Relaxed structures: AlSb

Hydrostatic pressure was applied to AlSb. The atoms and the lattice relaxed at each pressure.

AlSb (F-43m), at 0.5 GPa, relaxed in PBEsol (Quantum ESPRESSO):
{"group": "F-43m", "cell": {"a": 6.137}, "sites": [["Al", "4a", 0, 0, 0], ["Sb", "4d", 0.25, 0.25, 0.75]]}

AlSb (F-43m), at 0.5 GPa, relaxed in PBE+SOC (VASP):
{"group": "F-43m", "cell": {"a": 6.213}, "sites": [["Al", "4a", 0, 0, 0], ["Sb", "4d", 0.25, 0.25, 0.75]]}

AlSb (F-43m), at 0.5 GPa, relaxed in rSCAN (GPAW):
{"group": "F-43m", "cell": {"a": 6.151}, "sites": [["Al", "4a", 0, 0, 0], ["Sb", "4d", 0.25, 0.25, 0.75]]}

AlSb (F-43m), at 0.5 GPa, relaxed in WC (SIESTA):
{"group": "F-43m", "cell": {"a": 6.164}, "sites": [["Al", "4a", 0, 0, 0], ["Sb", "4d", 0.25, 0.25, 0.75]]}

AlSb (F-43m), at 1 GPa, relaxed in PBEsol (Quantum ESPRESSO):
{"group": "F-43m", "cell": {"a": 6.119}, "sites": [["Al", "4a", 0, 0, 0], ["Sb", "4d", 0.25, 0.25, 0.75]]}

AlSb (F-43m), at 1 GPa, relaxed in PBE+SOC (VASP):
{"group": "F-43m", "cell": {"a": 6.193}, "sites": [["Al", "4a", 0, 0, 0], ["Sb", "4d", 0.25, 0.25, 0.75]]}

AlSb (F-43m), at 1 GPa, relaxed in rSCAN (GPAW):
{"group": "F-43m", "cell": {"a": 6.134}, "sites": [["Al", "4a", 0, 0, 0], ["Sb", "4d", 0.25, 0.25, 0.75]]}

AlSb (F-43m), at 1 GPa, relaxed in WC (SIESTA):
{"group": "F-43m", "cell": {"a": 6.146}, "sites": [["Al", "4a", 0, 0, 0], ["Sb", "4d", 0.25, 0.25, 0.75]]}

AlSb (F-43m), at 2 GPa, relaxed in PBE+SOC (VASP):
{"group": "F-43m", "cell": {"a": 6.156}, "sites": [["Al", "4a", 0, 0, 0], ["Sb", "4d", 0.25, 0.25, 0.75]]}

AlSb (F-43m), at 2 GPa, relaxed in rSCAN (GPAW):
{"group": "F-43m", "cell": {"a": 6.101}, "sites": [["Al", "4a", 0, 0, 0], ["Sb", "4d", 0.25, 0.25, 0.75]]}

AlSb (F-43m), at 2 GPa, relaxed in WC (SIESTA):
{"group": "F-43m", "cell": {"a": 6.112}, "sites": [["Al", "4a", 0, 0, 0], ["Sb", "4d", 0.25, 0.25, 0.75]]}
